CoCu3 (C2/m)

The starting structure is that of Cu (Fm-3m), with 1/4 of the Cu replaced by Co in one ordered arrangement.

Method
VASP relaxed the cell in PBEsol, with PBE PAW potentials (Co, Cu), a 500 eV cutoff, Gaussian smearing of 0.1 eV. That geometry also served for r2SCAN (VASP). A copy was also relaxed with the machine-learned potential PET-OMat-S.

Computing times, on virtual CPUs of a shared server
Method | k-points | One run
PBEsol (VASP) | 16×16×9 | 2.9 min on 8 CPUs
r2SCAN (VASP) | 16×16×9 | 47 min on 16 CPUs
PET-OMat-S | n/a | under 1 s on 1 CPU
One run is the wall time to compute the 4-atom cell from scratch, at fixed geometry with those k-points, plus any analysis of its bands, orbitals and charges, which differs between methods.

The density of states is a broadened average over interpolated bands, and can be 20% or more from the value at the Fermi level itself. The Fermi velocity is from interpolated bands, which at times puts it 10 to 20% too low. Bulk CoCu3 was computed with parallel spins. At its relaxed geometry under PBEsol, one antiparallel start ends about 150 meV per magnetic atom higher, and no other order was tried.

Structure
Monoclinic, C2/m (No. 12), with a = 8.323 Å, b = 2.456 Å, c = 4.393 Å, β = 99.0°
Co 2c (0, 0, 1/2)
Cu 4i (0.251, 0, 0.253), 2b (0, 1/2, 0)

Properties
Property | PBEsol | PET-OMat-S | r2SCAN
Formation energy (eV/atom) | 0.125 | 0.122 | n/a
Spin moment per atom (μB) | 0.35 | n/a | 0.45
Volume per atom (Å³) | 11.09 | 11.56 | n/a
Bulk modulus (GPa) | n/a | 155 | n/a
Density of states at E_F (states/eV per atom) | 0.82 | n/a | 0.48
Mean Fermi velocity (10⁵ m/s) | 3.0 | n/a | 4.8

It has no band gap in PBEsol, and the states at the Fermi level are mainly Co d and Cu d. Local-orbital PBE in the program CP2K has no result, as it failed a test of convergence.

Stability
At 0 K, PET-OMat-S finds no imaginary vibration in a supercell of 32 atoms. In PBEsol it is unstable against its elements.